Relaxed structures: In4Al3Sb7

In In4Al3Sb7, one Sb atom in 21 (site 5 of 7) was replaced by Ge, Sn or Bi. All runs used one cell of 42 atoms, in which the atoms and the lattice relaxed.

In4Al3Sb7 (Cm), relaxed in r2SCAN:
{"group": "Cm", "cell": {"a": 19.688, "b": 4.518, "c": 11.051, "beta": 112.0}, "sites": [["Al", "2a", 0.2173, 0.5, 0.1387], ["Al", "2a", 0.2877, 0, 0.8641], ["Al", "2a", 0.4235, 0, 0.2834], ["In", "2a", 0.0015, 0, 0.0067], ["In", "2a", 0.0746, 0.5, 0.7143], ["In", "2a", 0.1409, 0, 0.4228], ["In", "2a", 0.3547, 0.5, 0.5703], ["Sb", "2a", 0.0002, 0, 0.7514], ["Sb", "2a", 0.0629, 0.5, 0.4513], ["Sb", "2a", 0.1515, 0, 0.1741], ["Sb", "2a", 0.2212, 0.5, 0.898], ["Sb", "2a", 0.2833, 0, 0.6189], ["Sb", "2a", 0.3557, 0.5, 0.3139], ["Sb", "2a", 0.425, 0, 0.0423]]}

In4Al3Sb7 (Cm), relaxed in PBEsol:
{"group": "Cm", "cell": {"a": 19.584, "b": 4.5, "c": 10.993, "beta": 111.99}, "sites": [["Al", "2a", 0.2171, 0.5, 0.1385], ["Al", "2a", 0.2877, 0, 0.8641], ["Al", "2a", 0.4234, 0, 0.2837], ["In", "2a", 0.0015, 0, 0.0068], ["In", "2a", 0.0746, 0.5, 0.7143], ["In", "2a", 0.1409, 0, 0.4228], ["In", "2a", 0.3546, 0.5, 0.5703], ["Sb", "2a", 0.0003, 0, 0.7514], ["Sb", "2a", 0.0632, 0.5, 0.4515], ["Sb", "2a", 0.1514, 0, 0.1741], ["Sb", "2a", 0.2211, 0.5, 0.8976], ["Sb", "2a", 0.2833, 0, 0.6186], ["Sb", "2a", 0.3556, 0.5, 0.3141], ["Sb", "2a", 0.4253, 0, 0.0423]]}

Ge substituting for Sb (site 5 of 7) in In4Al3Sb7 (Cm), 1 in 21, relaxed in r2SCAN:
42
Lattice="-4.1429 0 10.2213 -9.8322 -6.7367 0.0029 9.8322 -6.7367 -0.0029" pbc="T T T"
In 9.77 -6.737 0.11
Sb -4.773 -6.737 1.032
Sb 5.091 -8.98 1.059
Sb 5.091 -4.493 1.059
Al -6.221 -8.994 1.394
Al 3.627 -6.737 1.386
Al -6.221 -4.479 1.394
Sb -1.049 -9.01 2.546
Sb -1.049 -4.463 2.546
Ge -1.03 0 2.538
In -2.56 -11.381 2.895
In -2.659 -6.737 2.917
In -2.56 -2.093 2.895
Sb -7.173 -8.947 3.894
Sb 2.699 -6.737 3.903
Sb -7.173 -4.526 3.894
In -8.916 -6.737 4.278
In 1.074 -8.987 4.383
In 1.074 -4.486 4.383
Sb -3.495 -11.227 5.574
Sb -3.512 -6.737 5.608
Sb -3.495 -2.247 5.574
In -5.177 -8.99 5.885
In 4.684 -6.737 5.924
In -5.177 -4.483 5.885
Sb -0.006 -8.991 7.011
Sb -9.831 -6.737 6.985
Sb -0.006 -4.482 7.011
Al -1.479 -11.242 7.332
Al -1.459 -6.737 7.325
Al -1.479 -2.231 7.332
Sb -6.392 -8.989 8.442
Sb -6.392 -4.485 8.442
Sb 3.46 -6.737 8.47
Al 1.993 -8.971 8.805
Al -7.838 -6.737 8.785
Al 1.993 -4.503 8.805
Sb -2.507 -11.258 9.801
Sb -2.492 -6.737 9.793
Sb -2.507 -2.215 9.801
In -4.137 -8.993 10.165
In -4.137 -4.48 10.165

Ge substituting for Sb (site 5 of 7) in In4Al3Sb7 (Cm), 1 in 21, relaxed in PBEsol:
42
Lattice="-4.1214 0 10.169 -9.783 -6.7083 0.0022 9.783 -6.7083 -0.0022" pbc="T T T"
In 9.72 -6.708 0.106
Sb -4.75 -6.708 1.03
Sb 5.066 -8.943 1.059
Sb 5.066 -4.473 1.059
Al -6.193 -8.957 1.386
Al 3.608 -6.708 1.377
Al -6.193 -4.46 1.386
Sb -1.046 -8.974 2.534
Sb -1.046 -4.443 2.534
Ge -1.024 0 2.525
In -2.548 -11.331 2.88
In -2.646 -6.708 2.903
In -2.548 -2.085 2.88
Sb -7.139 -8.907 3.879
Sb 2.686 -6.708 3.886
Sb -7.139 -4.51 3.879
In -8.869 -6.708 4.258
In 1.071 -8.949 4.358
In 1.071 -4.468 4.358
Sb -3.48 -11.178 5.541
Sb -3.48 -2.239 5.541
Sb -3.497 -6.708 5.578
In -5.15 -8.953 5.856
In 4.663 -6.708 5.893
In -5.15 -4.464 5.856
Sb -9.777 -6.708 6.946
Sb -0.003 -8.955 6.971
Sb -0.003 -4.462 6.971
Al -1.468 -11.195 7.291
Al -1.447 -6.708 7.285
Al -1.468 -2.222 7.291
Sb -6.357 -8.951 8.4
Sb 3.447 -6.708 8.426
Sb -6.357 -4.465 8.4
Al -7.795 -6.708 8.743
Al 1.986 -8.932 8.762
Al 1.986 -4.484 8.762
Sb -2.5 -11.213 9.75
Sb -2.485 -6.708 9.742
Sb -2.5 -2.204 9.75
In -4.116 -8.956 10.113
In -4.116 -4.461 10.113

Sn substituting for Sb (site 5 of 7) in In4Al3Sb7 (Cm), 1 in 21, relaxed in r2SCAN:
42
Lattice="-4.1572 0 10.2537 -9.8654 -6.7575 0.0032 9.8654 -6.7575 -0.0032" pbc="T T T"
Sb 5.072 -9.02 1.04
Sb 5.072 -4.495 1.04
Sb -4.788 -6.758 1.062
Al -6.257 -9.008 1.396
Al 3.626 -6.758 1.376
Al -6.257 -4.507 1.396
Sn -10.889 -6.758 2.548
Sb -1.047 -9.025 2.553
Sb -1.047 -4.49 2.553
In -2.662 -11.314 2.923
In -2.66 -6.758 2.94
In -2.662 -2.201 2.923
Sb -7.164 -8.997 3.921
Sb 2.699 -6.758 3.893
Sb -7.164 -4.518 3.921
In 1.084 -9.015 4.393
In -8.831 -6.758 4.387
In 1.084 -4.5 4.393
Sb -3.517 -11.256 5.623
Sb -3.522 -6.758 5.633
Sb -3.517 -2.259 5.623
In -5.184 -9.015 5.933
In 4.689 -6.758 5.909
In -5.184 -4.5 5.933
Sb 0.002 -9.011 7.022
Sb -9.849 -6.758 7.047
Sb 0.002 -4.505 7.022
Al -1.461 -11.266 7.343
Al -1.463 -6.758 7.347
Al -1.461 -2.249 7.343
Sb -6.421 -9.011 8.483
Sb 3.452 -6.758 8.453
Sb -6.421 -4.504 8.483
Al 1.998 -9.002 8.827
Al 1.998 -4.513 8.827
Al -7.864 -6.758 8.852
Sb -2.502 -11.278 9.806
Sb -2.511 -6.758 9.816
Sb -2.502 -2.237 9.806
In -4.154 -9.024 10.195
In 5.682 -6.758 10.223
In -4.154 -4.491 10.195

Sn substituting for Sb (site 5 of 7) in In4Al3Sb7 (Cm), 1 in 21, relaxed in PBEsol:
42
Lattice="-4.136 0 10.2005 -9.8156 -6.7286 0.003 9.8156 -6.7286 -0.003" pbc="T T T"
Sb 5.045 -8.983 1.039
Sb 5.045 -4.474 1.039
Sb -4.764 -6.729 1.063
Al -6.229 -8.969 1.388
Al 3.607 -6.729 1.366
Al -6.229 -4.489 1.388
Sb -1.043 -8.99 2.541
Sn -10.833 -6.729 2.534
Sb -1.043 -4.467 2.541
In -2.651 -11.267 2.908
In -2.643 -6.729 2.925
In -2.651 -2.19 2.908
Sb -7.128 -8.957 3.906
Sb 2.685 -6.729 3.874
Sb -7.128 -4.5 3.906
In 1.08 -8.977 4.368
In -8.785 -6.729 4.366
In 1.08 -4.48 4.368
Sb -3.502 -11.208 5.591
Sb -3.506 -6.729 5.602
Sb -3.502 -2.249 5.591
In -5.156 -8.976 5.904
In 4.666 -6.729 5.876
In -5.156 -4.481 5.904
Sb 0.005 -8.972 6.982
Sb -9.795 -6.729 7.008
Sb 0.005 -4.485 6.982
Al -1.449 -11.218 7.301
Al -1.452 -6.729 7.308
Al -1.449 -2.239 7.301
Sb -6.386 -8.973 8.44
Sb 3.438 -6.729 8.407
Sb -6.386 -4.484 8.44
Al 1.991 -8.964 8.783
Al -7.821 -6.729 8.811
Al 1.991 -4.494 8.783
Sb -2.495 -11.232 9.752
Sb -2.506 -6.729 9.764
Sb -2.495 -2.225 9.752
In -4.133 -8.987 10.142
In -4.133 -4.47 10.142
In 5.651 -6.729 10.166

Bi substituting for Sb (site 5 of 7) in In4Al3Sb7 (Cm), 1 in 21, relaxed in r2SCAN:
42
Lattice="-4.1489 0 10.2587 -9.8584 -6.7854 -0.0019 9.8584 -6.7854 0.0019" pbc="T T T"
Sb 5.06 -9.053 1.039
Sb 5.06 -4.518 1.039
Sb -4.785 -6.785 1.058
Al -6.242 -9.042 1.391
Al 3.618 -6.785 1.388
Al -6.242 -4.528 1.391
Sb -1.034 -9.042 2.55
Sb -1.034 -4.528 2.55
Bi -1.03 0 2.551
In -2.69 -11.272 2.937
In -2.651 -6.785 2.936
In -2.69 -2.299 2.937
Sb -7.152 -9.056 3.914
Sb 2.689 -6.785 3.9
Sb -7.152 -4.515 3.914
In 1.084 -9.048 4.406
In -8.729 -6.785 4.447
In 1.084 -4.523 4.406
Sb -3.52 -11.308 5.64
Sb -3.518 -6.785 5.631
Sb -3.52 -2.262 5.64
In -5.168 -9.048 5.934
In 4.68 -6.785 5.91
In -5.168 -4.523 5.934
Sb 0.002 -9.043 7.034
Sb 0.002 -4.527 7.034
Sb -9.854 -6.785 7.054
Al -1.456 -11.304 7.347
Al -1.456 -2.266 7.347
Al -1.467 -6.785 7.351
Sb -6.417 -9.045 8.479
Sb 3.436 -6.785 8.458
Sb -6.417 -4.526 8.479
Al 1.999 -9.049 8.835
Al 1.999 -4.522 8.835
Al -7.859 -6.785 8.852
Sb -2.491 -11.303 9.814
Sb -2.499 -6.785 9.822
Sb -2.491 -2.267 9.814
In 5.721 -6.785 10.135
In -4.152 -9.049 10.19
In -4.152 -4.522 10.19

Bi substituting for Sb (site 5 of 7) in In4Al3Sb7 (Cm), 1 in 21, relaxed in PBEsol:
42
Lattice="-4.1253 0 10.2047 -9.8055 -6.7599 -0.0032 9.8055 -6.7599 0.0032" pbc="T T T"
Sb 5.031 -9.019 1.038
Sb 5.031 -4.501 1.038
Sb -4.759 -6.76 1.058
Al -6.21 -9.008 1.383
Al 3.598 -6.76 1.381
Al -6.21 -4.512 1.383
Sb -1.029 -9.009 2.537
Sb -1.029 -4.511 2.537
Bi -1.024 0 2.538
In -2.677 -11.228 2.922
In -2.635 -6.76 2.921
In -2.677 -2.292 2.922
Sb -7.114 -9.023 3.897
Sb 2.672 -6.76 3.882
Sb -7.114 -4.497 3.897
In 1.08 -9.014 4.383
In -8.678 -6.76 4.424
In 1.08 -4.506 4.383
Sb -3.504 -11.267 5.61
Sb -3.501 -6.76 5.599
Sb -3.504 -2.253 5.61
In -5.138 -9.014 5.903
In 4.655 -6.76 5.879
In -5.138 -4.505 5.903
Sb 0.005 -9.009 6.995
Sb -9.798 -6.76 7.015
Sb 0.005 -4.511 6.995
Al -1.443 -11.262 7.305
Al -1.455 -6.76 7.31
Al -1.443 -2.258 7.305
Sb -6.38 -9.01 8.433
Sb 3.419 -6.76 8.413
Sb -6.38 -4.509 8.433
Al 1.993 -9.015 8.791
Al -7.812 -6.76 8.809
Al 1.993 -4.504 8.791
Sb -2.481 -11.261 9.761
Sb -2.491 -6.76 9.77
Sb -2.481 -2.259 9.761
In -4.129 -9.015 10.135
In 5.692 -6.76 10.079
In -4.129 -4.505 10.135
